Relaxed structures: NbWGe2Si2

One point defect at a time was put into NbWGe2Si2: Si vacancy (next to 1 Ge, 1 Nb, 4 Si and 4 W); Ge vacancy (next to 4 Ge, 1 Nb, 1 Si and 4 W); Nb vacancy. The perfect cell has 24 atoms. Its lattice was held, and the atoms relaxed.

NbWGe2Si2 (P4mm), relaxed in r2SCAN:
{"group": "P4mm", "cell": {"a": 3.292, "c": 8.197}, "sites": [["Ge", "1a", 0, 0, 0.6561], ["Ge", "1b", 0.5, 0.5, 0.8385], ["Nb", "1a", 0, 0, 0.0066], ["Si", "1a", 0, 0, 0.3336], ["Si", "1b", 0.5, 0.5, 0.1744], ["W", "1b", 0.5, 0.5, 0.4907]]}

NbWGe2Si2 (P4mm), relaxed in PBEsol:
{"group": "P4mm", "cell": {"a": 3.276, "c": 8.189}, "sites": [["Ge", "1a", 0, 0, 0.6574], ["Ge", "1b", 0.5, 0.5, 0.8383], ["Nb", "1a", 0, 0, 0.0064], ["Si", "1a", 0, 0, 0.3331], ["Si", "1b", 0.5, 0.5, 0.1738], ["W", "1b", 0.5, 0.5, 0.4909]]}

NbWGe2Si2 (P4mm), relaxed in r2SCAN+D3(BJ):
{"group": "P4mm", "cell": {"a": 3.275, "c": 8.158}, "sites": [["Ge", "1a", 0, 0, 0.6568], ["Ge", "1b", 0.5, 0.5, 0.8379], ["Nb", "1a", 0, 0, 0.0065], ["Si", "1a", 0, 0, 0.3332], ["Si", "1b", 0.5, 0.5, 0.1746], ["W", "1b", 0.5, 0.5, 0.491]]}

A neutral Si vacancy (next to 1 Ge, 1 Nb, 4 Si and 4 W) in NbWGe2Si2 (P4mm), 24-atom cell, relaxed in r2SCAN:
{"group": "I4mm", "cell": {"a": 6.584, "c": 16.393}, "sites": [["Ge", "2a", 0, 0, 0.1902], ["Ge", "2a", 0, 0, 0.668], ["Ge", "4b", 0, 0.5, 0.1714], ["Ge", "8c", 0.2453, 0.2453, 0.0818], ["Nb", "2a", 0, 0, 0.499], ["Nb", "2a", 0, 0, 0.9954], ["Nb", "4b", 0, 0.5, 0.4958], ["Si", "2a", 0, 0, 0.8345], ["Si", "4b", 0, 0.5, 0.3318], ["Si", "8c", 0.2499, 0.2499, 0.9109], ["W", "8c", 0.2408, 0.2408, 0.7527]]}

A neutral Si vacancy (next to 1 Ge, 1 Nb, 4 Si and 4 W) in NbWGe2Si2 (P4mm), 24-atom cell, relaxed in PBEsol:
{"group": "I4mm", "cell": {"a": 6.551, "c": 16.378}, "sites": [["Ge", "2a", 0, 0, 0.1887], ["Ge", "2a", 0, 0, 0.6679], ["Ge", "4b", 0, 0.5, 0.171], ["Ge", "8c", 0.2452, 0.2452, 0.0818], ["Nb", "2a", 0, 0, 0.4994], ["Nb", "2a", 0, 0, 0.9954], ["Nb", "4b", 0, 0.5, 0.4961], ["Si", "2a", 0, 0, 0.8349], ["Si", "4b", 0, 0.5, 0.332], ["Si", "8c", 0.2481, 0.2481, 0.411], ["W", "8c", 0.2414, 0.2414, 0.7527]]}

A neutral Ge vacancy (next to 4 Ge, 1 Nb, 1 Si and 4 W) in NbWGe2Si2 (P4mm), 24-atom cell, relaxed in r2SCAN:
{"group": "I4mm", "cell": {"a": 6.584, "c": 16.393}, "sites": [["Ge", "2a", 0, 0, 0.6696], ["Ge", "4b", 0, 0.5, 0.173], ["Ge", "8c", 0.244, 0.244, 0.0847], ["Nb", "2a", 0, 0, 0.4974], ["Nb", "2a", 0, 0, 0.9928], ["Nb", "4b", 0, 0.5, 0.496], ["Si", "2a", 0, 0, 0.3215], ["Si", "2a", 0, 0, 0.8336], ["Si", "4b", 0, 0.5, 0.3332], ["Si", "8c", 0.2457, 0.2457, 0.4125], ["W", "8c", 0.2444, 0.2444, 0.7552]]}

A neutral Ge vacancy (next to 4 Ge, 1 Nb, 1 Si and 4 W) in NbWGe2Si2 (P4mm), 24-atom cell, relaxed in PBEsol:
{"group": "I4mm", "cell": {"a": 6.551, "c": 16.378}, "sites": [["Ge", "2a", 0, 0, 0.6689], ["Ge", "4b", 0, 0.5, 0.1725], ["Ge", "8c", 0.2429, 0.2429, 0.0848], ["Nb", "2a", 0, 0, 0.4976], ["Nb", "2a", 0, 0, 0.9928], ["Nb", "4b", 0, 0.5, 0.4961], ["Si", "2a", 0, 0, 0.322], ["Si", "2a", 0, 0, 0.8335], ["Si", "4b", 0, 0.5, 0.3333], ["Si", "8c", 0.2458, 0.2458, 0.4128], ["W", "8c", 0.2451, 0.2451, 0.7549]]}

A neutral Nb vacancy in NbWGe2Si2 (P4mm), 24-atom cell, relaxed in r2SCAN:
{"group": "I4mm", "cell": {"a": 6.584, "c": 16.393}, "sites": [["Ge", "2a", 0, 0, 0.1689], ["Ge", "2a", 0, 0, 0.6773], ["Ge", "4b", 0, 0.5, 0.1721], ["Ge", "8c", 0.2388, 0.2388, 0.5786], ["Nb", "2a", 0, 0, 0.9971], ["Nb", "4b", 0, 0.5, 0.4972], ["Si", "2a", 0, 0, 0.33], ["Si", "2a", 0, 0, 0.8356], ["Si", "4b", 0, 0.5, 0.3343], ["Si", "8c", 0.2484, 0.2484, 0.4129], ["W", "8c", 0.2488, 0.2488, 0.2553]]}

A neutral Nb vacancy in NbWGe2Si2 (P4mm), 24-atom cell, relaxed in PBEsol:
{"group": "I4mm", "cell": {"a": 6.551, "c": 16.378}, "sites": [["Ge", "2a", 0, 0, 0.1682], ["Ge", "2a", 0, 0, 0.6769], ["Ge", "4b", 0, 0.5, 0.1713], ["Ge", "8c", 0.2385, 0.2385, 0.5786], ["Nb", "2a", 0, 0, 0.997], ["Nb", "4b", 0, 0.5, 0.4971], ["Si", "2a", 0, 0, 0.3304], ["Si", "2a", 0, 0, 0.8359], ["Si", "4b", 0, 0.5, 0.3345], ["Si", "8c", 0.2469, 0.2469, 0.4135], ["W", "8c", 0.2488, 0.2488, 0.2552]]}

A neutral Nb vacancy in NbWGe2Si2 (P4mm), 24-atom cell, relaxed in r2SCAN+D3(BJ):
{"group": "I4mm", "cell": {"a": 6.549, "c": 16.316}, "sites": [["Ge", "2a", 0, 0, 0.1687], ["Ge", "2a", 0, 0, 0.6769], ["Ge", "4b", 0, 0.5, 0.1718], ["Ge", "8c", 0.2381, 0.2381, 0.5787], ["Nb", "2a", 0, 0, 0.9972], ["Nb", "4b", 0, 0.5, 0.4972], ["Si", "2a", 0, 0, 0.3306], ["Si", "2a", 0, 0, 0.8358], ["Si", "4b", 0, 0.5, 0.3344], ["Si", "8c", 0.2471, 0.2471, 0.413], ["W", "8c", 0.2489, 0.2489, 0.2551]]}
